Crystal record: Ti12Zn3Sn (Im-3m)

This crystal was derived from Ti3Sn (Pm-3m) by replacing 75% of the Sn by Zn in an ordered pattern.

Structure relaxed by r2SCAN in the program VASP. Also run on that structure: the hybrid HSE06 (VASP). Relaxed separately: PBEsol (VASP) and the machine-learned potential MACE-MPA-0.

Computing times, on virtual CPUs of a shared Intel Xeon server
Method | k-points | One run
r2SCAN (VASP) | 5×5×5 | 2.1 min on 6 CPUs
PBEsol (VASP) | 5×5×5 | 3.2 min on 1 CPU
HSE06 (VASP) | 6×6×6 | 88 min on 16 CPUs
MACE-MPA-0 | n/a | under 1 s on 1 CPU
One run is the wall time to compute the 16-atom cell from scratch, at fixed geometry with those k-points, plus any analysis of its bands, orbitals and charges, which differs between methods. HSE06 (VASP) takes its exact exchange from every second k-point along each axis.

HSE06 tends to make a metal's bands too wide and its moments too large, so a GGA is often nearer to measurement. The density of states is a broadened average over interpolated bands, and can be 20% or more from the value at the Fermi level itself.

data_Ti12Zn3Sn
_symmetry_space_group_name_H-M 'Im-3m'
_symmetry_Int_Tables_number 229
_cell_length_a 8.082
_cell_length_b 8.082
_cell_length_c 8.082
_cell_angle_alpha 90
_cell_angle_beta 90
_cell_angle_gamma 90
loop_
_atom_site_label
_atom_site_fract_x
_atom_site_fract_y
_atom_site_fract_z
Ti1 0 0.2545 0.2545
Zn1 0 0 0.5
Sn1 0 0 0

Formation energy (eV/atom): r2SCAN gives −0.164, PBEsol gives −0.183, MACE-MPA-0 gives −0.145
Volume per atom (Å³): r2SCAN gives 16.50, PBEsol gives 15.94, MACE-MPA-0 gives 16.67
Bulk modulus (GPa): MACE-MPA-0 gives 99
Density of states within 0.4 eV of E_F (states/eV per atom): r2SCAN gives 1.11, HSE06 gives 0.78, PBEsol gives 1.15

It has no band gap in r2SCAN, and the states at the Fermi level are mainly Ti d. It has none in HSE06 either.

At 0 K, MACE-MPA-0 finds no imaginary vibration at the zone centre.